Relaxed structures: Ga2GeO5

In Ga2GeO5, a fraction x of the Ga atoms was replaced by Al. Every composition used one cell of 16 atoms with 4 of these sites, and the atoms and the lattice relaxed.

AlGa3Ge2O10 (Cm), relaxed in PBEsol (VASP):
{"group": "Cm", "cell": {"a": 9.701, "b": 3.653, "c": 9.576, "beta": 90.5}, "sites": [["Al", "2a", 0.139, 0, 0.0651], ["Ga", "2a", 0.1322, 0, 0.4316], ["Ga", "2a", 0.3641, 0.5, 0.5671], ["Ga", "2a", 0.3677, 0.5, 0.9366], ["Ge", "2a", 0.1833, 0, 0.7522], ["Ge", "2a", 0.3161, 0.5, 0.245], ["O", "2a", 0.053, 0, 0.6162], ["O", "2a", 0.056, 0, 0.8888], ["O", "2a", 0.1874, 0.5, 0.0834], ["O", "2a", 0.1886, 0.5, 0.4084], ["O", "2a", 0.2459, 0.5, 0.7523], ["O", "2a", 0.2528, 0, 0.2405], ["O", "2a", 0.3071, 0, 0.921], ["O", "2a", 0.3085, 0, 0.5891], ["O", "2a", 0.4435, 0.5, 0.3846], ["O", "2a", 0.4547, 0.5, 0.1181]]}

AlGaGeO5 (Cmc21), relaxed in PBEsol (VASP):
{"group": "Cmc2_1", "cell": {"a": 3.632, "b": 9.602, "c": 9.533}, "sites": [["Al", "4a", 0, 0.141, 0.9351], ["Ga", "4a", 0, 0.1305, 0.5642], ["Ge", "4a", 0, 0.1828, 0.2528], ["O", "4a", 0, 0.0439, 0.381], ["O", "4a", 0, 0.0586, 0.111], ["O", "4a", 0, 0.2516, 0.7573], ["O", "4a", 0, 0.3092, 0.0821], ["O", "4a", 0, 0.3109, 0.4164]]}

Al3GaGe2O10 (Cm), relaxed in PBEsol (VASP):
{"group": "Cm", "cell": {"a": 9.487, "b": 3.618, "c": 9.491, "beta": 90.5}, "sites": [["Al", "2a", 0.1357, 0, 0.5624], ["Al", "2a", 0.1394, 0, 0.934], ["Al", "2a", 0.3607, 0.5, 0.4392], ["Ga", "2a", 0.3672, 0.5, 0.0637], ["Ge", "2a", 0.1826, 0, 0.2548], ["Ge", "2a", 0.3166, 0.5, 0.748], ["O", "2a", 0.0468, 0, 0.3859], ["O", "2a", 0.0577, 0, 0.1119], ["O", "2a", 0.1872, 0.5, 0.9138], ["O", "2a", 0.1876, 0.5, 0.578], ["O", "2a", 0.247, 0, 0.7481], ["O", "2a", 0.2508, 0.5, 0.2591], ["O", "2a", 0.3083, 0, 0.0818], ["O", "2a", 0.3094, 0, 0.4247], ["O", "2a", 0.4496, 0.5, 0.6133], ["O", "2a", 0.4534, 0.5, 0.8811]]}

Al2GeO5 (Cmcm), relaxed in PBEsol (VASP):
{"group": "Cmcm", "cell": {"a": 3.602, "b": 9.373, "c": 9.443}, "sites": [["Al", "8f", 0, 0.1377, 0.5619], ["Ge", "4c", 0, 0.183, 0.25], ["O", "4c", 0, 0.2451, 0.75], ["O", "8f", 0, 0.0494, 0.1141], ["O", "8f", 0, 0.3114, 0.0778]]}
